Crystal record: ZrTiN2O (Cm)

The starting structure is that of Zr2N2O (C2/m), with half of the Zr replaced by Ti in one ordered arrangement.

Method
Structure relaxed by PBEsol in the program VASP. Relaxed separately: the machine-learned potential MACE-MPA-0.

Computing times, on virtual CPUs of a shared server
Method | k-points | One run
PBEsol (VASP) | 9×9×4 | 2.9 min on 6 CPUs
MACE-MPA-0 | n/a | under 1 s on 1 CPU
One run is the wall time to compute the 15-atom cell from scratch, at fixed geometry with those k-points, plus any analysis of its bands, orbitals and charges, which differs between methods.

A machine-learned potential finds that this structure, once disturbed, distorts and gains at least 5 meV per atom. In PBEsol, the conduction edge lies off the points of symmetry and was only roughly located, which at times puts the electron mass 10% or more off. In PBEsol, the valence edge lies off the points of symmetry and was only roughly located, which at times puts the hole mass 10% or more off.

Properties
Band gap (eV): PBEsol gives 1.20
Formation energy (eV/atom): PBEsol gives −2.103, MACE-MPA-0 gives −1.995
Volume per atom (Å³): PBEsol gives 10.83, MACE-MPA-0 gives 11.35
Harmonic-mean electron mass (m_e): PBEsol gives 1.162
Harmonic-mean hole mass (m_e): PBEsol gives 0.86

In PBEsol the gap is indirect; the valence edge is mainly N p; the conduction edge is mainly Ti d and Zr d.

Stability
At 0 K, MACE-MPA-0 finds it unstable, with imaginary vibration at the zone centre (down to 146i cm⁻¹).

Structure
The crystal is monoclinic, Cm (No. 8), with a = 13.116 Å, b = 3.178 Å, c = 7.979 Å, β = 102.3°. Its sites are N 2a (0.5399, 0, 0.658), 2a (0.1679, 0, 0.954), 2a (0.1222, 0, 0.291), 2a (0.8799, 0, 0.721), 2a (0.8312, 0, 0.051), 2a (0.4677, 0, 0.337); O 2a (0.2085, 0, 0.611), 2a (0.7856, 0, 0.381), 2a (0.5021, 0, 0.003); Ti 2a (0.0333, 0, 0.798), 2a (0.6250, 0, 0.472), 2a (0.9715, 0, 0.196); Zr 2a (0.6845, 0, 0.128), 2a (0.3124, 0, 0.876), 2a (0.3681, 0, 0.523).